Crystal record: Nb2Mo5 (I4/mmm)

Nb2Mo5 was modelled from Ta2Mo5 (I4/mmm) by replacing Ta by Nb.

How was it computed?
We optimised the atoms and lattice with plane-wave r2SCAN, keeping the symmetry. For comparison we relaxed it with the hybrid HSE06.

Computing times, on virtual CPUs of a shared AMD EPYC server
Method | k-points | One run
r2SCAN | 12×12×12 | 64 s on 1 CPU
r2SCAN+SOC | 12×12×12 | 76 s on 4 CPUs
HSE06 | 10×10×10 | 32 s on 16 CPUs
HSE12s | 10×10×10 | 32 s on 16 CPUs
PBEsol+DMFT (w2dynamics) | 12×12×12 | not given
One run is the wall time to compute the 7-atom cell from scratch, at fixed geometry with those k-points, plus any analysis of its bands, orbitals and charges, which differs between methods. DMFT's k-points and times are for primitive cells, which can have fewer atoms, and one run covers its bands and all the iterations of its loop.

HSE06 tends to make a metal's bands too wide and its moments too large, so a GGA is often nearer to measurement. The density of states is a broadened average over interpolated bands, and can be 20% or more from the value at the Fermi level itself.

What does the calculation predict?
Property | r2SCAN | HSE06
Formation energy (eV/atom) | −0.102 | −0.115
Volume per atom (Å³) | 16.24 | 16.00
Bulk modulus (GPa) | 244 | n/a
Density of states at E_F (states/eV per atom) | 0.51 | 0.39

It has no band gap in r2SCAN, and the states at the Fermi level are mainly Mo d and Nb d. It has none in HSE06 or HSE12s either. Dynamical mean-field theory (PBEsol+DMFT in w2dynamics; U = 3.2 eV and J = 0.53 eV on Mo d; U = 3 eV and J = 0.48 eV on Nb d) describes the paramagnet at 600 K. Such results depend on U and J. The paramagnet is a Fermi liquid. It has a mass enhancement of 1.1 and no large unscreened d moment.

What has been measured?
The measured C11 is 414.4 GPa at 298 K (Katahara, 1977; on samples of about this composition whose sites are disordered), while r2SCAN gives 443 GPa. The measured C12 is 146.6 GPa at 298 K (Katahara, 1977; on samples of about this composition whose sites are disordered), while r2SCAN gives 148 GPa. The measured C44 is 86.63 GPa at 298 K (Katahara, 1977; on samples of about this composition whose sites are disordered), while r2SCAN gives 86 GPa. The measured bulk modulus is 235.8 GPa at 298 K (Katahara, 1977; on samples of about this composition whose sites are disordered), while r2SCAN gives 244 GPa.

What is known of its stability?
At 0 K, PBEsol in a DFT program finds no imaginary vibration at the zone centre.

Where are the atoms?
The crystal is tetragonal (I4/mmm). Its primitive cell in extended XYZ format, in Å:
7
Lattice="0 -3.1859 0 -3.1859 0 0 1.593 -1.593 -11.2011" pbc="T T T"
Mo 0 0 0
Mo -1.593 -1.593 -4.838
Mo 0 -3.186 -6.363
Mo -1.593 -1.593 -1.56
Mo 0 -3.186 -9.641
Nb -1.593 -1.593 -8.021
Nb 0 -3.186 -3.18